Relaxed structures: Pb2CdSTe2

In Pb2CdSTe2, every Cd atom was replaced by Be, Zn, Sn or Hg. Each began in the structure of Pb2CdSTe2, and the atoms and the lattice relaxed within its symmetry.

Pb2CdSTe2 (I4/mmm), unstable to distortion according to a learned potential, relaxed in PBEsol (VASP):
{"group": "I4/mmm", "cell": {"a": 4.484, "c": 17.828}, "sites": [["Cd", "2b", 0, 0, 0.5], ["Pb", "4e", 0, 0, 0.1518], ["S", "2a", 0, 0, 0], ["Te", "4e", 0, 0, 0.3425]]}

Pb2BeSTe2 (I4/mmm), unstable to distortion according to a learned potential, relaxed in PBEsol (VASP):
{"group": "I4/mmm", "cell": {"a": 4.497, "c": 17.084}, "sites": [["Be", "2b", 0, 0, 0.5], ["Pb", "4e", 0, 0, 0.1528], ["S", "2a", 0, 0, 0], ["Te", "4e", 0, 0, 0.3616]]}

Pb2ZnSTe2 (I4/mmm), unstable to distortion according to a learned potential, relaxed in PBEsol (VASP):
{"group": "I4/mmm", "cell": {"a": 4.51, "c": 17.362}, "sites": [["Pb", "4e", 0, 0, 0.1518], ["S", "2a", 0, 0, 0], ["Te", "4e", 0, 0, 0.3513], ["Zn", "2b", 0, 0, 0.5]]}

Pb2SnSTe2 (I4/mmm), unstable to distortion according to a learned potential, relaxed in PBEsol (VASP):
{"group": "I4/mmm", "cell": {"a": 4.433, "c": 18.612}, "sites": [["Pb", "4e", 0, 0, 0.1555], ["S", "2a", 0, 0, 0], ["Sn", "2b", 0, 0, 0.5], ["Te", "4e", 0, 0, 0.3322]]}

Pb2HgSTe2 (I4/mmm), unstable to distortion according to a learned potential, relaxed in PBEsol (VASP):
{"group": "I4/mmm", "cell": {"a": 4.538, "c": 17.642}, "sites": [["Hg", "2b", 0, 0, 0.5], ["Pb", "4e", 0, 0, 0.1505], ["S", "2a", 0, 0, 0], ["Te", "4e", 0, 0, 0.343]]}

Pb2ZnSTe2 (I4/mmm), held on the lattice of Pb2CdSTe2, relaxed in r2SCAN (VASP):
{"group": "I4/mmm", "cell": {"a": 4.562, "c": 18.109}, "sites": [["Pb", "4e", 0, 0, 0.1457], ["S", "2a", 0, 0, 0], ["Te", "4e", 0, 0, 0.3574], ["Zn", "2b", 0, 0, 0.5]]}

Pb2ZnSTe2 (I4/mmm), held on the lattice of Pb2CdSTe2, relaxed in PBEsol (VASP):
{"group": "I4/mmm", "cell": {"a": 4.481, "c": 17.833}, "sites": [["Pb", "4e", 0, 0, 0.1489], ["S", "2a", 0, 0, 0], ["Te", "4e", 0, 0, 0.354], ["Zn", "2b", 0, 0, 0.5]]}
